Relaxed structures: TiMoNi2Al4

In TiMoNi2Al4, every Mo atom was replaced by Nb, Ta or W. Each began in the structure of TiMoNi2Al4, and the atoms and the lattice relaxed within its symmetry.

TiMoNi2Al4 (Pmm2), relaxed in PBEsol (our DFT code):
{"group": "Pmm2", "cell": {"a": 2.789, "b": 4.344, "c": 9.046}, "sites": [["Al", "1b", 0, 0.5, 0.2186], ["Al", "1c", 0.5, 0, 0.2932], ["Al", "1c", 0.5, 0, 0.7542], ["Al", "1d", 0.5, 0.5, 0.9491], ["Mo", "1a", 0, 0, 0.0327], ["Ni", "1a", 0, 0, 0.5269], ["Ni", "1b", 0, 0.5, 0.7256], ["Ti", "1d", 0.5, 0.5, 0.4998]]}

TiMoNi2Al4 (Pmm2), relaxed in rev-vdW-DF2 (VASP):
{"group": "Pmm2", "cell": {"a": 2.806, "b": 4.366, "c": 9.09}, "sites": [["Al", "1b", 0, 0.5, 0.2193], ["Al", "1c", 0.5, 0, 0.2925], ["Al", "1c", 0.5, 0, 0.7538], ["Al", "1d", 0.5, 0.5, 0.9493], ["Mo", "1a", 0, 0, 0.0327], ["Ni", "1a", 0, 0, 0.5261], ["Ni", "1b", 0, 0.5, 0.7265], ["Ti", "1d", 0.5, 0.5, 0.4996]]}

TiMoNi2Al4 (Pmm2), relaxed in r2SCAN-L (VASP):
{"group": "Pmm2", "cell": {"a": 2.809, "b": 4.348, "c": 9.046}, "sites": [["Al", "1b", 0, 0.5, 0.2197], ["Al", "1c", 0.5, 0, 0.2918], ["Al", "1c", 0.5, 0, 0.7539], ["Al", "1d", 0.5, 0.5, 0.9503], ["Mo", "1a", 0, 0, 0.0313], ["Ni", "1a", 0, 0, 0.5258], ["Ni", "1b", 0, 0.5, 0.7281], ["Ti", "1d", 0.5, 0.5, 0.4991]]}

TiMoNi2Al4 (Pmm2), relaxed in HSE06 (our DFT code):
{"group": "Pmm2", "cell": {"a": 2.78, "b": 4.367, "c": 9.074}, "sites": [["Al", "1b", 0, 0.5, 0.2176], ["Al", "1c", 0.5, 0, 0.2921], ["Al", "1c", 0.5, 0, 0.7542], ["Al", "1d", 0.5, 0.5, 0.9501], ["Mo", "1a", 0, 0, 0.0348], ["Ni", "1a", 0, 0, 0.5246], ["Ni", "1b", 0, 0.5, 0.7263], ["Ti", "1d", 0.5, 0.5, 0.5004]]}

TiNbNi2Al4 (Pmm2), relaxed in PBEsol (our DFT code):
{"group": "Pmm2", "cell": {"a": 2.939, "b": 4.309, "c": 8.976}, "sites": [["Al", "1b", 0, 0.5, 0.2284], ["Al", "1c", 0.5, 0, 0.2945], ["Al", "1c", 0.5, 0, 0.7462], ["Al", "1d", 0.5, 0.5, 0.9476], ["Nb", "1a", 0, 0, 0.0218], ["Ni", "1a", 0, 0, 0.5274], ["Ni", "1b", 0, 0.5, 0.7276], ["Ti", "1d", 0.5, 0.5, 0.5066]]}

TiNbNi2Al4 (Pmm2), relaxed in HSE06 (our DFT code):
{"group": "Pmm2", "cell": {"a": 2.92, "b": 4.353, "c": 8.996}, "sites": [["Al", "1b", 0, 0.5, 0.2283], ["Al", "1c", 0.5, 0, 0.2933], ["Al", "1c", 0.5, 0, 0.7459], ["Al", "1d", 0.5, 0.5, 0.9493], ["Nb", "1a", 0, 0, 0.0221], ["Ni", "1a", 0, 0, 0.5271], ["Ni", "1b", 0, 0.5, 0.728], ["Ti", "1d", 0.5, 0.5, 0.506]]}

TiTaNi2Al4 (Pmm2), relaxed in r2SCAN (our DFT code):
{"group": "Pmm2", "cell": {"a": 2.94, "b": 4.321, "c": 8.992}, "sites": [["Al", "1b", 0, 0.5, 0.2284], ["Al", "1c", 0.5, 0, 0.2938], ["Al", "1c", 0.5, 0, 0.7461], ["Al", "1d", 0.5, 0.5, 0.9476], ["Ni", "1a", 0, 0, 0.527], ["Ni", "1b", 0, 0.5, 0.7287], ["Ta", "1a", 0, 0, 0.022], ["Ti", "1d", 0.5, 0.5, 0.5063]]}

TiTaNi2Al4 (Pmm2), relaxed in PBEsol (our DFT code):
{"group": "Pmm2", "cell": {"a": 2.921, "b": 4.323, "c": 8.986}, "sites": [["Al", "1b", 0, 0.5, 0.2282], ["Al", "1c", 0.5, 0, 0.2945], ["Al", "1c", 0.5, 0, 0.7463], ["Al", "1d", 0.5, 0.5, 0.9476], ["Ni", "1a", 0, 0, 0.5269], ["Ni", "1b", 0, 0.5, 0.7277], ["Ta", "1a", 0, 0, 0.023], ["Ti", "1d", 0.5, 0.5, 0.5057]]}

TiTaNi2Al4 (Pmm2), relaxed in HSE06 (our DFT code):
{"group": "Pmm2", "cell": {"a": 2.912, "b": 4.363, "c": 9.0}, "sites": [["Al", "1b", 0, 0.5, 0.2287], ["Al", "1c", 0.5, 0, 0.2931], ["Al", "1c", 0.5, 0, 0.7457], ["Al", "1d", 0.5, 0.5, 0.9495], ["Ni", "1a", 0, 0, 0.5264], ["Ni", "1b", 0, 0.5, 0.7282], ["Ta", "1a", 0, 0, 0.0227], ["Ti", "1d", 0.5, 0.5, 0.5055]]}

TiWNi2Al4 (Pmm2), relaxed in PBEsol (our DFT code):
{"group": "Pmm2", "cell": {"a": 2.767, "b": 4.368, "c": 9.091}, "sites": [["Al", "1b", 0, 0.5, 0.2187], ["Al", "1c", 0.5, 0, 0.2948], ["Al", "1c", 0.5, 0, 0.7541], ["Al", "1d", 0.5, 0.5, 0.9478], ["Ni", "1a", 0, 0, 0.5269], ["Ni", "1b", 0, 0.5, 0.724], ["Ti", "1d", 0.5, 0.5, 0.4988], ["W", "1a", 0, 0, 0.035]]}

TiWNi2Al4 (Pmm2), relaxed in rev-vdW-DF2 (VASP):
{"group": "Pmm2", "cell": {"a": 2.785, "b": 4.389, "c": 9.13}, "sites": [["Al", "1b", 0, 0.5, 0.2195], ["Al", "1c", 0.5, 0, 0.2939], ["Al", "1c", 0.5, 0, 0.7537], ["Al", "1d", 0.5, 0.5, 0.9482], ["Ni", "1a", 0, 0, 0.5259], ["Ni", "1b", 0, 0.5, 0.7251], ["Ti", "1d", 0.5, 0.5, 0.4987], ["W", "1a", 0, 0, 0.0349]]}

TiWNi2Al4 (Pmm2), relaxed in r2SCAN-L (VASP):
{"group": "Pmm2", "cell": {"a": 2.785, "b": 4.372, "c": 9.088}, "sites": [["Al", "1b", 0, 0.5, 0.2197], ["Al", "1c", 0.5, 0, 0.2931], ["Al", "1c", 0.5, 0, 0.754], ["Al", "1d", 0.5, 0.5, 0.9493], ["Ni", "1a", 0, 0, 0.5257], ["Ni", "1b", 0, 0.5, 0.7267], ["Ti", "1d", 0.5, 0.5, 0.4979], ["W", "1a", 0, 0, 0.0335]]}

TiWNi2Al4 (Pmm2), relaxed in HSE06 (our DFT code):
{"group": "Pmm2", "cell": {"a": 2.772, "b": 4.384, "c": 9.103}, "sites": [["Al", "1b", 0, 0.5, 0.2182], ["Al", "1c", 0.5, 0, 0.2933], ["Al", "1c", 0.5, 0, 0.7534], ["Al", "1d", 0.5, 0.5, 0.9496], ["Ni", "1a", 0, 0, 0.5238], ["Ni", "1b", 0, 0.5, 0.7261], ["Ti", "1d", 0.5, 0.5, 0.4999], ["W", "1a", 0, 0, 0.0356]]}
